Relaxed structures: Ta4VN5

Biaxial strain was applied to Ta4VN5 in the (0001) plane. Positive strain is tensile. The atoms and the rest of the lattice relaxed, so that the only stress is the imposed one.

Ta4VN5 (P-6m2), relaxed in SCAN (VASP):
{"group": "P-6m2", "cell": {"a": 2.898, "c": 14.151}, "sites": [["N", "1f", "2/3", "1/3", 0.5], ["N", "2i", "2/3", "1/3", 0.0923], ["N", "2i", "2/3", "1/3", 0.2959], ["Ta", "2g", 0, 0, 0.1934], ["Ta", "2g", 0, 0, 0.3978], ["V", "1a", 0, 0, 0]]}

Ta4VN5 (P-6m2), -1.6% biaxial strain in the (0001) plane, relaxed in r2SCAN (VASP):
{"group": "P-6m2", "cell": {"a": 2.865, "c": 14.271}, "sites": [["N", "1f", "2/3", "1/3", 0.5], ["N", "2i", "2/3", "1/3", 0.0916], ["N", "2i", "2/3", "1/3", 0.2957], ["Ta", "2g", 0, 0, 0.1932], ["Ta", "2g", 0, 0, 0.3978], ["V", "1a", 0, 0, 0]]}

Ta4VN5 (P-6m2), -1.6% biaxial strain in the (0001) plane, relaxed in PBEsol (VASP):
{"group": "P-6m2", "cell": {"a": 2.85, "c": 14.2}, "sites": [["N", "1f", "2/3", "1/3", 0.5], ["N", "2i", "2/3", "1/3", 0.0912], ["N", "2i", "2/3", "1/3", 0.2957], ["Ta", "2g", 0, 0, 0.1931], ["Ta", "2g", 0, 0, 0.3977], ["V", "1a", 0, 0, 0]]}

Ta4VN5 (P-6m2), -1.6% biaxial strain in the (0001) plane, relaxed in SCAN (VASP):
{"group": "P-6m2", "cell": {"a": 2.851, "c": 14.238}, "sites": [["N", "1f", "2/3", "1/3", 0.5], ["N", "2i", "2/3", "1/3", 0.0916], ["N", "2i", "2/3", "1/3", 0.2957], ["Ta", "2g", 0, 0, 0.1933], ["Ta", "2g", 0, 0, 0.3978], ["V", "1a", 0, 0, 0]]}

Ta4VN5 (P-6m2), -0.8% biaxial strain in the (0001) plane, relaxed in r2SCAN (VASP):
{"group": "P-6m2", "cell": {"a": 2.888, "c": 14.23}, "sites": [["N", "1f", "2/3", "1/3", 0.5], ["N", "2i", "2/3", "1/3", 0.0919], ["N", "2i", "2/3", "1/3", 0.2958], ["Ta", "2g", 0, 0, 0.1933], ["Ta", "2g", 0, 0, 0.3978], ["V", "1a", 0, 0, 0]]}

Ta4VN5 (P-6m2), -0.8% biaxial strain in the (0001) plane, relaxed in PBEsol (VASP):
{"group": "P-6m2", "cell": {"a": 2.873, "c": 14.156}, "sites": [["N", "1f", "2/3", "1/3", 0.5], ["N", "2i", "2/3", "1/3", 0.0916], ["N", "2i", "2/3", "1/3", 0.2957], ["Ta", "2g", 0, 0, 0.1931], ["Ta", "2g", 0, 0, 0.3978], ["V", "1a", 0, 0, 0]]}

Ta4VN5 (P-6m2), -0.8% biaxial strain in the (0001) plane, relaxed in SCAN (VASP):
{"group": "P-6m2", "cell": {"a": 2.874, "c": 14.194}, "sites": [["N", "1f", "2/3", "1/3", 0.5], ["N", "2i", "2/3", "1/3", 0.0919], ["N", "2i", "2/3", "1/3", 0.2958], ["Ta", "2g", 0, 0, 0.1933], ["Ta", "2g", 0, 0, 0.3978], ["V", "1a", 0, 0, 0]]}

Ta4VN5 (P-6m2), +0.8% biaxial strain in the (0001) plane, relaxed in r2SCAN (VASP):
{"group": "P-6m2", "cell": {"a": 2.935, "c": 14.153}, "sites": [["N", "1f", "2/3", "1/3", 0.5], ["N", "2i", "2/3", "1/3", 0.0926], ["N", "2i", "2/3", "1/3", 0.296], ["Ta", "2g", 0, 0, 0.1934], ["Ta", "2g", 0, 0, 0.3979], ["V", "1a", 0, 0, 0]]}

Ta4VN5 (P-6m2), +0.8% biaxial strain in the (0001) plane, relaxed in PBEsol (VASP):
{"group": "P-6m2", "cell": {"a": 2.919, "c": 14.075}, "sites": [["N", "1f", "2/3", "1/3", 0.5], ["N", "2i", "2/3", "1/3", 0.0923], ["N", "2i", "2/3", "1/3", 0.2959], ["Ta", "2g", 0, 0, 0.1933], ["Ta", "2g", 0, 0, 0.3978], ["V", "1a", 0, 0, 0]]}

Ta4VN5 (P-6m2), +0.8% biaxial strain in the (0001) plane, relaxed in SCAN (VASP):
{"group": "P-6m2", "cell": {"a": 2.921, "c": 14.11}, "sites": [["N", "1f", "2/3", "1/3", 0.5], ["N", "2i", "2/3", "1/3", 0.0927], ["N", "2i", "2/3", "1/3", 0.296], ["Ta", "2g", 0, 0, 0.1935], ["Ta", "2g", 0, 0, 0.3979], ["V", "1a", 0, 0, 0]]}

Ta4VN5 (P-6m2), +1.6% biaxial strain in the (0001) plane, relaxed in r2SCAN (VASP):
{"group": "P-6m2", "cell": {"a": 2.958, "c": 14.118}, "sites": [["N", "1f", "2/3", "1/3", 0.5], ["N", "2i", "2/3", "1/3", 0.093], ["N", "2i", "2/3", "1/3", 0.2961], ["Ta", "2g", 0, 0, 0.1934], ["Ta", "2g", 0, 0, 0.3979], ["V", "1a", 0, 0, 0]]}

Ta4VN5 (P-6m2), +1.6% biaxial strain in the (0001) plane, relaxed in PBEsol (VASP):
{"group": "P-6m2", "cell": {"a": 2.942, "c": 14.037}, "sites": [["N", "1f", "2/3", "1/3", 0.5], ["N", "2i", "2/3", "1/3", 0.0927], ["N", "2i", "2/3", "1/3", 0.296], ["Ta", "2g", 0, 0, 0.1933], ["Ta", "2g", 0, 0, 0.3979], ["V", "1a", 0, 0, 0]]}

Ta4VN5 (P-6m2), +1.6% biaxial strain in the (0001) plane, relaxed in SCAN (VASP):
{"group": "P-6m2", "cell": {"a": 2.944, "c": 14.072}, "sites": [["N", "1f", "2/3", "1/3", 0.5], ["N", "2i", "2/3", "1/3", 0.0931], ["N", "2i", "2/3", "1/3", 0.2961], ["Ta", "2g", 0, 0, 0.1936], ["Ta", "2g", 0, 0, 0.3979], ["V", "1a", 0, 0, 0]]}

Ta4VN5 (P-6m2), +1.6% biaxial strain in the (0001) plane, other dimensions held, relaxed in r2SCAN (VASP):
{"group": "P-6m2", "cell": {"a": 2.958, "c": 14.19}, "sites": [["N", "1f", "2/3", "1/3", 0.5], ["N", "2i", "2/3", "1/3", 0.093], ["N", "2i", "2/3", "1/3", 0.2961], ["Ta", "2g", 0, 0, 0.1934], ["Ta", "2g", 0, 0, 0.3979], ["V", "1a", 0, 0, 0]]}

Ta4VN5 (P-6m2), +1.6% biaxial strain in the (0001) plane, other dimensions held, relaxed in PBEsol (VASP):
{"group": "P-6m2", "cell": {"a": 2.942, "c": 14.114}, "sites": [["N", "1f", "2/3", "1/3", 0.5], ["N", "2i", "2/3", "1/3", 0.0927], ["N", "2i", "2/3", "1/3", 0.296], ["Ta", "2g", 0, 0, 0.1933], ["Ta", "2g", 0, 0, 0.3979], ["V", "1a", 0, 0, 0]]}

Ta4VN5 (P-6m2), +1.6% biaxial strain in the (0001) plane, other dimensions held, relaxed in SCAN (VASP):
{"group": "P-6m2", "cell": {"a": 2.944, "c": 14.15}, "sites": [["N", "1f", "2/3", "1/3", 0.5], ["N", "2i", "2/3", "1/3", 0.0931], ["N", "2i", "2/3", "1/3", 0.2961], ["Ta", "2g", 0, 0, 0.1936], ["Ta", "2g", 0, 0, 0.3979], ["V", "1a", 0, 0, 0]]}
